Crystal record: PdAu3Cu (P3m1)

PdAu3Cu was modelled from PdAu3In (P3m1; itself made from Au3In2 by substitution) by replacing In by Cu.

How was it computed?
The geometry is from r2SCAN (VASP, 500 eV cutoff) under symmetry constraints. Values from PBE (GPAW) and the machine-learned potential PET-OMat-S follow a separate relaxation.

Computing times, on virtual CPUs of a shared server
Method | k-points | One run
r2SCAN (VASP) | 9×9×6 | not given
PBE (GPAW) | 9×9×6 | 92 s on 2 CPUs
PET-OMat-S | n/a | under 1 s on 1 CPU
One run is the wall time to compute the 5-atom cell from scratch, at fixed geometry with those k-points, plus any analysis of its bands, orbitals and charges, which differs between methods.

A machine-learned potential finds that this structure, once disturbed, distorts and gains at least 220 meV per atom. The density of states is a broadened average over interpolated bands, and can be 20% or more from the value at the Fermi level itself.

Where are the atoms?
The crystal is trigonal (P3m1). Its primitive cell in POSCAR format:
PdAu3Cu
1.0
4.4144 0 0
-2.2072 3.8229 0
0 0 5.3873
Pd Cu Au
1 1 3
Direct
0.6667 0.3333 0.6667
0 0 0.3356
0 0 0.8154
0.6667 0.3333 0.1851
0.3333 0.6667 0.9972

What does the calculation predict?
Formation energy (eV/atom): r2SCAN gives 0.159, PBE gives 0.165, PET-OMat-S gives 0.145
Volume per atom (Å³): r2SCAN gives 18.18, PBE gives 18.91, PET-OMat-S gives 18.63
Density of states at E_F (states/eV per atom): r2SCAN gives 0.32, PBE gives 0.35

It has no band gap in r2SCAN.

What is known of its stability?
At 0 K, PET-OMat-S finds it unstable against strain. In r2SCAN it is unstable against its elements.